Relaxed structures: TiZn

The outermost plane of Zn on both faces of a (110) film of TiZn was replaced by Al, Ni or Pd. The film has 8 atoms in its cell. They relaxed, at the in-plane lattice that an earlier step gave it.

A (110) film of TiZn, about 9 Å thick, relaxed in PBEsol (GPAW):
8
Lattice="3.0999 0 0 0 4.384 0 0 0 19.5694" pbc="T T F"
Zn 1.55 0 6.272
Ti 0 2.192 6.613
Ti 0 0 8.544
Zn 1.55 2.192 8.847
Zn 1.55 0 10.723
Ti 0 2.192 11.025
Ti 0 0 12.956
Zn 1.55 2.192 13.297

A (110) film of TiZn, about 9 Å thick, with Al for the outermost Zn, spin-polarized, relaxed in PBEsol (GPAW):
8
Lattice="3.0999 0 0 0 4.384 0 0 0 20.0391" pbc="T T F"
Al 1.55 0 6.35
Ti 0 2.192 6.843
Ti 0 0 8.782
Zn 1.55 2.192 9.089
Zn 1.55 0 10.95
Ti 0 2.192 11.257
Ti 0 0 13.196
Al 1.55 2.192 13.689

A (110) film of TiZn, about 9 Å thick, with Ni for the outermost Zn, relaxed in PBEsol (GPAW):
8
Lattice="3.0999 0 0 0 4.384 0 0 0 20.0391" pbc="T T F"
Ti 0 2.192 6.738
Ni 1.55 0 7.093
Ti 0 0 8.891
Zn 1.55 2.192 8.892
Zn 1.55 0 11.147
Ti 0 2.192 11.149
Ni 1.55 2.192 12.946
Ti 0 0 13.301

A (110) film of TiZn, about 9 Å thick, with Pd for the outermost Zn, relaxed in PBEsol (GPAW):
8
Lattice="3.0999 0 0 0 4.384 0 0 0 20.0391" pbc="T T F"
Ti 0 2.192 6.6
Pd 1.55 0 6.952
Zn 1.55 2.192 8.754
Ti 0 0 9.022
Ti 0 2.192 11.017
Zn 1.55 0 11.285
Pd 1.55 2.192 13.087
Ti 0 0 13.439
